Relaxed structures: Ge7Si9

Biaxial strain was applied to Ge7Si9 in the (010) plane. Positive strain is tensile. Indices refer to the conventional cell of the ordered crystal (Pm). On the cubic axes of the simpler crystal in which Si and Ge aren't told apart, (010) is of the type {110}. The atoms and the rest of the lattice relaxed, so that the only stress is the imposed one.

Ge7Si9 (Pm), -2.4% biaxial strain in the (010) plane, relaxed in PBEsol (GPAW):
{"group": "Pm", "cell": {"a": 7.649, "b": 3.977, "c": 11.466, "beta": 109.45}, "sites": [["Ge", "1a", 0.1241, 0, 0.2514], ["Ge", "1a", 0.313, 0, 0.1189], ["Ge", "1a", 0.8765, 0, 0.7529], ["Ge", "1b", 0.0057, 0.5, 0.5043], ["Ge", "1b", 0.4988, 0.5, 0.5043], ["Ge", "1b", 0.686, 0.5, 0.3716], ["Ge", "1b", 0.7483, 0.5, 0.0016], ["Si", "1a", 0.0672, 0, 0.6267], ["Si", "1a", 0.3761, 0, 0.7525], ["Si", "1a", 0.5598, 0, 0.6268], ["Si", "1a", 0.6264, 0, 0.2493], ["Si", "1a", 0.8089, 0, 0.1245], ["Si", "1b", 0.187, 0.5, 0.3736], ["Si", "1b", 0.2498, 0.5, 0.9961], ["Si", "1b", 0.4331, 0.5, 0.8702], ["Si", "1b", 0.9393, 0.5, 0.8756]]}

Ge7Si9 (Pm), -1.2% biaxial strain in the (010) plane, relaxed in PBEsol (GPAW):
{"group": "Pm", "cell": {"a": 7.743, "b": 3.947, "c": 11.607, "beta": 109.45}, "sites": [["Ge", "1a", 0.1235, 0, 0.2506], ["Ge", "1a", 0.3135, 0, 0.1199], ["Ge", "1a", 0.8761, 0, 0.752], ["Ge", "1b", 0.0053, 0.5, 0.5034], ["Ge", "1b", 0.4983, 0.5, 0.5034], ["Ge", "1b", 0.6865, 0.5, 0.3725], ["Ge", "1b", 0.748, 0.5, 0.0007], ["Si", "1a", 0.0676, 0, 0.6274], ["Si", "1a", 0.3757, 0, 0.7517], ["Si", "1a", 0.5601, 0, 0.6276], ["Si", "1a", 0.6262, 0, 0.2485], ["Si", "1a", 0.8092, 0, 0.1251], ["Si", "1b", 0.1873, 0.5, 0.3744], ["Si", "1b", 0.2494, 0.5, 0.9955], ["Si", "1b", 0.4334, 0.5, 0.8712], ["Si", "1b", 0.9399, 0.5, 0.8763]]}

Ge7Si9 (Pm), +1.2% biaxial strain in the (010) plane, relaxed in PBEsol (GPAW):
{"group": "Pm", "cell": {"a": 7.931, "b": 3.901, "c": 11.889, "beta": 109.45}, "sites": [["Ge", "1a", 0.1227, 0, 0.2494], ["Ge", "1a", 0.3142, 0, 0.1213], ["Ge", "1a", 0.8756, 0, 0.7507], ["Ge", "1b", 0.0048, 0.5, 0.5021], ["Ge", "1b", 0.4974, 0.5, 0.502], ["Ge", "1b", 0.6872, 0.5, 0.3737], ["Ge", "1b", 0.7476, 0.5, 0.9993], ["Si", "1a", 0.0682, 0, 0.6285], ["Si", "1a", 0.375, 0, 0.7506], ["Si", "1a", 0.5605, 0, 0.6288], ["Si", "1a", 0.6259, 0, 0.2473], ["Si", "1a", 0.8096, 0, 0.1262], ["Si", "1b", 0.1878, 0.5, 0.3756], ["Si", "1b", 0.2488, 0.5, 0.9944], ["Si", "1b", 0.4339, 0.5, 0.8725], ["Si", "1b", 0.9408, 0.5, 0.8774]]}

Ge7Si9 (Pm), +2.4% biaxial strain in the (010) plane, relaxed in PBEsol (GPAW):
{"group": "Pm", "cell": {"a": 8.026, "b": 3.882, "c": 12.03, "beta": 109.45}, "sites": [["Ge", "1a", 0.1223, 0, 0.249], ["Ge", "1a", 0.3145, 0, 0.1218], ["Ge", "1a", 0.8754, 0, 0.7502], ["Ge", "1b", 0.0047, 0.5, 0.5017], ["Ge", "1b", 0.4971, 0.5, 0.5016], ["Ge", "1b", 0.6875, 0.5, 0.3741], ["Ge", "1b", 0.7475, 0.5, 0.9988], ["Si", "1a", 0.0685, 0, 0.629], ["Si", "1a", 0.3747, 0, 0.7502], ["Si", "1a", 0.5607, 0, 0.6292], ["Si", "1a", 0.6257, 0, 0.2468], ["Si", "1a", 0.8098, 0, 0.1266], ["Si", "1b", 0.188, 0.5, 0.3761], ["Si", "1b", 0.2485, 0.5, 0.994], ["Si", "1b", 0.434, 0.5, 0.873], ["Si", "1b", 0.9411, 0.5, 0.8778]]}

Ge7Si9 (Pm), +2.4% biaxial strain in the (010) plane, other dimensions held, relaxed in PBEsol (GPAW):
{"group": "Pm", "cell": {"a": 8.026, "b": 3.923, "c": 12.03, "beta": 109.45}, "sites": [["Ge", "1a", 0.1225, 0, 0.2494], ["Ge", "1a", 0.3143, 0, 0.1214], ["Ge", "1a", 0.8756, 0, 0.7506], ["Ge", "1b", 0.0049, 0.5, 0.502], ["Ge", "1b", 0.4973, 0.5, 0.5019], ["Ge", "1b", 0.6873, 0.5, 0.3737], ["Ge", "1b", 0.7476, 0.5, 0.9992], ["Si", "1a", 0.0684, 0, 0.6287], ["Si", "1a", 0.3749, 0, 0.7504], ["Si", "1a", 0.5605, 0, 0.6289], ["Si", "1a", 0.6258, 0, 0.247], ["Si", "1a", 0.8097, 0, 0.1263], ["Si", "1b", 0.1879, 0.5, 0.3759], ["Si", "1b", 0.2487, 0.5, 0.9943], ["Si", "1b", 0.4338, 0.5, 0.8726], ["Si", "1b", 0.941, 0.5, 0.8775]]}
